Monoclinic Zn2Ga4Se5S3 from first principles

This crystal was built from ZnIn2Se4 (R3m) by replacing In by Ga, then replacing 37.5% of the Se by S in an ordered pattern.

The geometry is from rev-vdW-DF2 (VASP, 450 eV cutoff) under symmetry constraints.

Computing times, on virtual CPUs of a shared Intel Xeon server
Method | k-points | One run
rev-vdW-DF2 (VASP) | 8×5×3 | 3.2 min on 12 CPUs
r2SCAN+D3(BJ) (VASP) | 8×5×3 | 9.4 min on 8 CPUs
One run is the wall time to compute the 14-atom cell from scratch, at fixed geometry with those k-points, plus any analysis of its bands, orbitals and charges, which differs between methods.

The formation energy's elemental references include the S8 molecule.

data_Zn2Ga4Se5S3
_symmetry_space_group_name_H-M 'Pm'
_symmetry_Int_Tables_number 6
_cell_length_a 6.613
_cell_length_b 3.819
_cell_length_c 12.63
_cell_angle_alpha 90
_cell_angle_beta 100.26
_cell_angle_gamma 90
loop_
_atom_site_label
_atom_site_fract_x
_atom_site_fract_y
_atom_site_fract_z
Zn1 0.9971 0 0.001
Zn2 0.509 0.5 0.0003
Se1 0.0872 0 0.2925
S1 0.6066 0.5 0.3025
S2 0.8542 0.5 0.0512
Se2 0.3583 0 0.0688
S3 0.0214 0.5 0.5687
Se3 0.5199 0 0.5633
Se4 0.9298 0 0.7871
Se5 0.4282 0.5 0.7873
Ga1 0.2244 0 0.6832
Ga2 0.7297 0.5 0.6834
Ga3 0.9563 0.5 0.3862
Ga4 0.4596 0 0.3694

Property | rev-vdW-DF2
Formation energy (eV/atom) | −0.572
Volume per atom (Å³) | 22.42

It has no band gap in rev-vdW-DF2.

Its rev-vdW-DF2 energy of mixing from ZnGa2Se4 and ZnGa2S4 in the R3m structure is +4 meV/atom.